Orthorhombic In2GaSe3 from first principles

This crystal was derived from In2GaTe3 (Immm; itself made from InTe by substitution) by replacing Te by Se.

Structure relaxed by r2SCAN in the program VASP. Relaxed separately: PBE (Quantum ESPRESSO) and the machine-learned potential PET-MAD-S 1.6.

Computing times, on virtual CPUs of a shared server
Method | k-points | One run
r2SCAN (VASP) | 8×8×8 | not given
r2SCAN (GPAW) | 8×8×8 | 5.7 min on 8 CPUs
PBE (Quantum ESPRESSO) | 8×8×8 | not given
LAK (VASP) | 8×8×8 | not given
PET-MAD-S 1.6 | n/a | under 1 s on 1 CPU
One run is the wall time to compute the 6-atom cell from scratch, at fixed geometry with those k-points, plus any analysis of its bands, orbitals and charges, which differs between methods.

The density of states is a broadened average over interpolated bands, and can be 20% or more from the value at the Fermi level itself.

Orthorhombic, Immm (No. 71), with a = 4.019 Å, b = 5.888 Å, c = 12.165 Å
Ga 2a (0, 0, 0)
In 4i (0, 0, 0.3329)
Se 2d (0, 1/2, 0), 4j (1/2, 0, 0.1699)

Property | Method and value
Formation energy (eV/atom) | r2SCAN gives −0.492, PBE gives −0.410, PET-MAD-S 1.6 gives −0.493
Volume per atom (Å³) | r2SCAN gives 23.99, PBE gives 24.64, PET-MAD-S 1.6 gives 23.88
Bulk modulus (GPa) | PET-MAD-S 1.6 gives 45
Density of states at E_F (states/eV per atom) | r2SCAN gives 0.31, PBE gives 0.37

It has no band gap in r2SCAN, and the states at the Fermi level are mainly Se p and In s.

At 0 K, PET-MAD-S 1.6 finds it unstable, with imaginary vibration at the zone centre (down to 29i cm⁻¹).